AuAgF6 (P-3)

AuAgF6 was built from AuAgF6 (R-3) by rearranging the Ag and Au atoms into a pattern of space group P-3.

We optimised the atoms and lattice with plane-wave r2SCAN in VASP, keeping the symmetry. We then ran the hybrid HSE06 (VASP) on the result. For comparison we relaxed it with PBEsol (GPAW).

Computing times, on virtual CPUs of a shared Intel Xeon server
Method | k-points | One run
r2SCAN (VASP) | 4×4×2 | not given
PBEsol (GPAW) | 4×4×2 | 3.8 min on 8 CPUs
HSE06 (VASP) | 3×3×1 | not given
One run is the wall time to compute the 24-atom cell from scratch, at fixed geometry with those k-points, plus any analysis of its bands, orbitals and charges, which differs between methods.

data_AuAgF6
_symmetry_space_group_name_H-M 'P-3'
_symmetry_Int_Tables_number 147
_cell_length_a 5.683
_cell_length_b 5.683
_cell_length_c 14.338
_cell_angle_alpha 90
_cell_angle_beta 90
_cell_angle_gamma 120
loop_
_atom_site_label
_atom_site_fract_x
_atom_site_fract_y
_atom_site_fract_z
F1 0.3457 0.244 0.0872
F2 0.4324 0.0108 0.2479
F3 0.224 0.321 0.4192
Ag1 0.3333 0.6667 0.3373
Au1 0 0 0
Au2 0.6667 0.3333 0.1692
Ag2 0 0 0.5

Band gap (eV): r2SCAN gives 0.02, HSE06 gives 0.27, PBEsol gives 0.00
Formation energy (eV/atom): r2SCAN gives −1.123, PBEsol gives −0.938
Volume per atom (Å³): r2SCAN gives 16.71, PBEsol gives 16.69

The machine-learned potential SevenNet-l3i5+D3(BJ) disagrees on the volume per atom, giving 15.18 Å³. TASK in the program GPAW has no result, as it didn't converge within the allowed steps.

A sample of this composition has been made, with a cell that fits R-3 (quoted by Mazej et al., 2007).

At 0 K, the machine-learned potential SevenNet-l3i5+D3(BJ) finds it unstable, with imaginary vibration at the zone centre (down to 76i cm⁻¹). In r2SCAN another ordering, of space group R-3, lies 73 meV/atom lower.